Relaxed structures: Mg3CdO4

Hydrostatic pressure was applied to Mg3CdO4. The atoms and the lattice relaxed at each pressure.

Mg3CdO4 (Cmmm), relaxed in BEEF-vdW (VASP):
{"group": "Cmmm", "cell": {"a": 6.282, "b": 8.856, "c": 3.117}, "sites": [["Cd", "2b", 0, 0.5, 0], ["Mg", "2a", 0, 0, 0], ["Mg", "4f", 0.25, 0.25, 0.5], ["O", "4h", 0.2267, 0, 0.5], ["O", "4i", 0, 0.2396, 0]]}

Mg3CdO4 (Cmmm), relaxed in AM05 (SIESTA):
{"group": "Cmmm", "cell": {"a": 6.216, "b": 8.767, "c": 3.093}, "sites": [["Cd", "2b", 0, 0.5, 0], ["Mg", "2a", 0, 0, 0], ["Mg", "4f", 0.25, 0.25, 0.5], ["O", "4h", 0.229, 0, 0.5], ["O", "4i", 0, 0.2404, 0]]}

Mg3CdO4 (Cmmm), at 5 GPa, relaxed in r2SCAN (VASP):
{"group": "Cmmm", "cell": {"a": 6.129, "b": 8.633, "c": 3.038}, "sites": [["Cd", "2b", 0, 0.5, 0], ["Mg", "2a", 0, 0, 0], ["Mg", "4f", 0.25, 0.25, 0.5], ["O", "4h", 0.2264, 0, 0.5], ["O", "4i", 0, 0.2393, 0]]}

Mg3CdO4 (Cmmm), at 5 GPa, relaxed in PBEsol (VASP):
{"group": "Cmmm", "cell": {"a": 6.129, "b": 8.636, "c": 3.043}, "sites": [["Cd", "2b", 0, 0.5, 0], ["Mg", "2a", 0, 0, 0], ["Mg", "4f", 0.25, 0.25, 0.5], ["O", "4h", 0.2268, 0, 0.5], ["O", "4i", 0, 0.2395, 0]]}

Mg3CdO4 (Cmmm), at 5 GPa, relaxed in BEEF-vdW (VASP):
{"group": "Cmmm", "cell": {"a": 6.215, "b": 8.758, "c": 3.082}, "sites": [["Cd", "2b", 0, 0.5, 0], ["Mg", "2a", 0, 0, 0], ["Mg", "4f", 0.25, 0.25, 0.5], ["O", "4h", 0.2262, 0, 0.5], ["O", "4i", 0, 0.2393, 0]]}

Mg3CdO4 (Cmmm), at 5 GPa, relaxed in r2SCAN+rVV10 (VASP):
{"group": "Cmmm", "cell": {"a": 6.116, "b": 8.614, "c": 3.031}, "sites": [["Cd", "2b", 0, 0.5, 0], ["Mg", "2a", 0, 0, 0], ["Mg", "4f", 0.25, 0.25, 0.5], ["O", "4h", 0.2263, 0, 0.5], ["O", "4i", 0, 0.2393, 0]]}

Mg3CdO4 (Cmmm), at 5 GPa, relaxed in AM05 (SIESTA):
{"group": "Cmmm", "cell": {"a": 6.153, "b": 8.676, "c": 3.06}, "sites": [["Cd", "2b", 0, 0.5, 0], ["Mg", "2a", 0, 0, 0], ["Mg", "4f", 0.25, 0.25, 0.5], ["O", "4h", 0.2285, 0, 0.5], ["O", "4i", 0, 0.2401, 0]]}

Mg3CdO4 (Cmmm), at 10 GPa, relaxed in r2SCAN (VASP):
{"group": "Cmmm", "cell": {"a": 6.078, "b": 8.558, "c": 3.011}, "sites": [["Cd", "2b", 0, 0.5, 0], ["Mg", "2a", 0, 0, 0], ["Mg", "4f", 0.25, 0.25, 0.5], ["O", "4h", 0.226, 0, 0.5], ["O", "4i", 0, 0.2391, 0]]}

Mg3CdO4 (Cmmm), at 10 GPa, relaxed in PBEsol (VASP):
{"group": "Cmmm", "cell": {"a": 6.076, "b": 8.559, "c": 3.015}, "sites": [["Cd", "2b", 0, 0.5, 0], ["Mg", "2a", 0, 0, 0], ["Mg", "4f", 0.25, 0.25, 0.5], ["O", "4h", 0.2263, 0, 0.5], ["O", "4i", 0, 0.2392, 0]]}

Mg3CdO4 (Cmmm), at 10 GPa, relaxed in BEEF-vdW (VASP):
{"group": "Cmmm", "cell": {"a": 6.156, "b": 8.672, "c": 3.051}, "sites": [["Cd", "2b", 0, 0.5, 0], ["Mg", "2a", 0, 0, 0], ["Mg", "4f", 0.25, 0.25, 0.5], ["O", "4h", 0.2258, 0, 0.5], ["O", "4i", 0, 0.239, 0]]}

Mg3CdO4 (Cmmm), at 10 GPa, relaxed in r2SCAN+rVV10 (VASP):
{"group": "Cmmm", "cell": {"a": 6.066, "b": 8.541, "c": 3.005}, "sites": [["Cd", "2b", 0, 0.5, 0], ["Mg", "2a", 0, 0, 0], ["Mg", "4f", 0.25, 0.25, 0.5], ["O", "4h", 0.2258, 0, 0.5], ["O", "4i", 0, 0.239, 0]]}

Mg3CdO4 (Cmmm), at 10 GPa, relaxed in AM05 (SIESTA):
{"group": "Cmmm", "cell": {"a": 6.097, "b": 8.595, "c": 3.032}, "sites": [["Cd", "2b", 0, 0.5, 0], ["Mg", "2a", 0, 0, 0], ["Mg", "4f", 0.25, 0.25, 0.5], ["O", "4h", 0.2279, 0, 0.5], ["O", "4i", 0, 0.2398, 0]]}

Mg3CdO4 (Cmmm), at 15 GPa, relaxed in r2SCAN (VASP):
{"group": "Cmmm", "cell": {"a": 6.032, "b": 8.491, "c": 2.987}, "sites": [["Cd", "2b", 0, 0.5, 0], ["Mg", "2a", 0, 0, 0], ["Mg", "4f", 0.25, 0.25, 0.5], ["O", "4h", 0.2255, 0, 0.5], ["O", "4i", 0, 0.2388, 0]]}

Mg3CdO4 (Cmmm), at 15 GPa, relaxed in PBEsol (VASP):
{"group": "Cmmm", "cell": {"a": 6.029, "b": 8.49, "c": 2.99}, "sites": [["Cd", "2b", 0, 0.5, 0], ["Mg", "2a", 0, 0, 0], ["Mg", "4f", 0.25, 0.25, 0.5], ["O", "4h", 0.2258, 0, 0.5], ["O", "4i", 0, 0.239, 0]]}

Mg3CdO4 (Cmmm), at 15 GPa, relaxed in BEEF-vdW (VASP):
{"group": "Cmmm", "cell": {"a": 6.104, "b": 8.596, "c": 3.024}, "sites": [["Cd", "2b", 0, 0.5, 0], ["Mg", "2a", 0, 0, 0], ["Mg", "4f", 0.25, 0.25, 0.5], ["O", "4h", 0.2253, 0, 0.5], ["O", "4i", 0, 0.2388, 0]]}

Mg3CdO4 (Cmmm), at 15 GPa, relaxed in r2SCAN+rVV10 (VASP):
{"group": "Cmmm", "cell": {"a": 6.021, "b": 8.475, "c": 2.981}, "sites": [["Cd", "2b", 0, 0.5, 0], ["Mg", "2a", 0, 0, 0], ["Mg", "4f", 0.25, 0.25, 0.5], ["O", "4h", 0.2254, 0, 0.5], ["O", "4i", 0, 0.2388, 0]]}

Mg3CdO4 (Cmmm), at 15 GPa, relaxed in AM05 (SIESTA):
{"group": "Cmmm", "cell": {"a": 6.049, "b": 8.526, "c": 3.005}, "sites": [["Cd", "2b", 0, 0.5, 0], ["Mg", "2a", 0, 0, 0], ["Mg", "4f", 0.25, 0.25, 0.5], ["O", "4h", 0.2274, 0, 0.5], ["O", "4i", 0, 0.2396, 0]]}
